Relaxed structures: AlGaIn6N6As2

In AlGaIn6N6As2, every As atom was replaced by P or Sb. Each began in the structure of AlGaIn6N6As2, and the atoms and the lattice relaxed within its symmetry.

AlGaIn6N6As2 (Cm), relaxed in r2SCAN (VASP):
{"group": "Cm", "cell": {"a": 11.77, "b": 7.088, "c": 8.524, "beta": 130.72}, "sites": [["Al", "2a", 0.0254, 0.5, 0.0234], ["As", "2a", 0.2738, 0.5, 0.6875], ["As", "2a", 0.2792, 0, 0.6826], ["Ga", "2a", 0.0221, 0, 0.0161], ["In", "2a", 0.039, 0.5, 0.6501], ["In", "2a", 0.0443, 0, 0.645], ["In", "4b", 0.2255, 0.2536, 0.4354], ["In", "4b", 0.3252, 0.2499, 0.1346], ["N", "2a", 0.1739, 0.5, 0.998], ["N", "2a", 0.1751, 0, 0.9899], ["N", "4b", 0.0135, 0.258, 0.1252], ["N", "4b", 0.4194, 0.2505, 0.4585]]}

AlGaIn6N6As2 (Cm), relaxed in PBEsol (VASP):
{"group": "Cm", "cell": {"a": 11.78, "b": 7.016, "c": 8.519, "beta": 130.64}, "sites": [["Al", "2a", 0.0271, 0.5, 0.0252], ["As", "2a", 0.2741, 0.5, 0.6902], ["As", "2a", 0.2789, 0, 0.6849], ["Ga", "2a", 0.0242, 0, 0.0184], ["In", "2a", 0.0381, 0.5, 0.6503], ["In", "2a", 0.0431, 0, 0.6453], ["In", "4b", 0.2254, 0.254, 0.4336], ["In", "4b", 0.3256, 0.2499, 0.1341], ["N", "2a", 0.1742, 0.5, 0.9971], ["N", "2a", 0.1749, 0, 0.9889], ["N", "4b", 0.0132, 0.2565, 0.1252], ["N", "4b", 0.4185, 0.2503, 0.457]]}

AlGaIn6N6P2 (Cm), relaxed in PBEsol (VASP):
{"group": "Cm", "cell": {"a": 11.631, "b": 7.041, "c": 8.42, "beta": 131.06}, "sites": [["Al", "2a", 0.021, 0.5, 0.0186], ["Ga", "2a", 0.0172, 0, 0.0111], ["In", "2a", 0.0448, 0.5, 0.6502], ["In", "2a", 0.0492, 0, 0.6455], ["In", "4b", 0.227, 0.2528, 0.4428], ["In", "4b", 0.3243, 0.2498, 0.1342], ["N", "2a", 0.173, 0.5, 0.9957], ["N", "2a", 0.1736, 0, 0.9885], ["N", "4b", 0.0124, 0.2563, 0.1251], ["N", "4b", 0.4203, 0.2504, 0.4606], ["P", "2a", 0.2741, 0.5, 0.6842], ["P", "2a", 0.279, 0, 0.6807]]}

AlGaIn6N6Sb2 (Cm), relaxed in PBEsol (VASP):
{"group": "Cm", "cell": {"a": 12.073, "b": 6.876, "c": 8.798, "beta": 129.28}, "sites": [["Al", "2a", 0.0394, 0.5, 0.0362], ["Ga", "2a", 0.0362, 0, 0.0295], ["In", "2a", 0.0263, 0.5, 0.6521], ["In", "2a", 0.0282, 0, 0.6469], ["In", "4b", 0.2204, 0.2527, 0.4092], ["In", "4b", 0.3293, 0.2493, 0.138], ["N", "2a", 0.1794, 0, 0.9933], ["N", "2a", 0.1801, 0.5, 0.0045], ["N", "4b", 0.0136, 0.2565, 0.1239], ["N", "4b", 0.4159, 0.2491, 0.4511], ["Sb", "2a", 0.275, 0.5, 0.6983], ["Sb", "2a", 0.2768, 0, 0.6948]]}

AlGaIn6N6Sb2 (Cm), held on the lattice of AlGaIn6N6As2, relaxed in r2SCAN (VASP):
{"group": "Cm", "cell": {"a": 11.77, "b": 7.09, "c": 8.524, "beta": 130.72}, "sites": [["Al", "2a", 0.0358, 0.5, 0.0333], ["Ga", "2a", 0.0352, 0, 0.0303], ["In", "2a", 0.0244, 0.5, 0.6546], ["In", "2a", 0.0298, 0, 0.6504], ["In", "4b", 0.2217, 0.2574, 0.4143], ["In", "4b", 0.3309, 0.2501, 0.1374], ["N", "2a", 0.1826, 0.5, 0.0096], ["N", "2a", 0.1837, 0, 0.0002], ["N", "4b", 0.0098, 0.2594, 0.1148], ["N", "4b", 0.4212, 0.25, 0.4577], ["Sb", "2a", 0.27, 0.5, 0.6931], ["Sb", "2a", 0.2713, 0, 0.68]]}

AlGaIn6N6Sb2 (Cm), held on the lattice of AlGaIn6N6As2, relaxed in PBEsol (VASP):
{"group": "Cm", "cell": {"a": 11.78, "b": 7.016, "c": 8.519, "beta": 130.63}, "sites": [["Al", "2a", 0.0382, 0.5, 0.0354], ["Ga", "2a", 0.0367, 0, 0.0313], ["In", "2a", 0.0241, 0.5, 0.6564], ["In", "2a", 0.0272, 0, 0.6511], ["In", "4b", 0.2212, 0.255, 0.4118], ["In", "4b", 0.3318, 0.2497, 0.1373], ["N", "2a", 0.1838, 0, 0.9991], ["N", "2a", 0.1839, 0.5, 0.009], ["N", "4b", 0.0087, 0.2577, 0.1132], ["N", "4b", 0.421, 0.2492, 0.4571], ["Sb", "2a", 0.2698, 0.5, 0.6935], ["Sb", "2a", 0.2711, 0, 0.6852]]}
